Relaxed structures: WN

The crystal structure of WN was changed from Pnma to WC type or wurtzite. The composition was held, and the atoms and the lattice relaxed within each structure's symmetry.

WN (Pnma), relaxed in SG4 (VASP):
{"group": "Pnma", "cell": {"a": 5.751, "b": 2.823, "c": 4.913}, "sites": [["N", "4c", 0.2403, 0.25, 0.4173], ["W", "4c", 0.0014, 0.75, 0.2394]]}

WN (P-6m2), relaxed in r2SCAN (VASP):
{"group": "P-6m2", "cell": {"a": 2.855, "c": 2.903}, "sites": [["N", "1d", "1/3", "2/3", 0.5], ["W", "1a", 0, 0, 0]]}

WN (P-6m2), relaxed in SG4 (VASP):
{"group": "P-6m2", "cell": {"a": 2.839, "c": 2.886}, "sites": [["N", "1d", "1/3", "2/3", 0.5], ["W", "1a", 0, 0, 0]]}

WN (P63mc), relaxed in r2SCAN (VASP):
{"group": "P6_3mc", "cell": {"a": 2.903, "c": 6.445}, "sites": [["N", "2b", "1/3", "2/3", 0.3431], ["W", "2b", "1/3", "2/3", 0.0329]]}

WN (P63mc), relaxed in SG4 (VASP):
{"group": "P6_3mc", "cell": {"a": 2.885, "c": 6.415}, "sites": [["N", "2b", "1/3", "2/3", 0.343], ["W", "2b", "1/3", "2/3", 0.033]]}
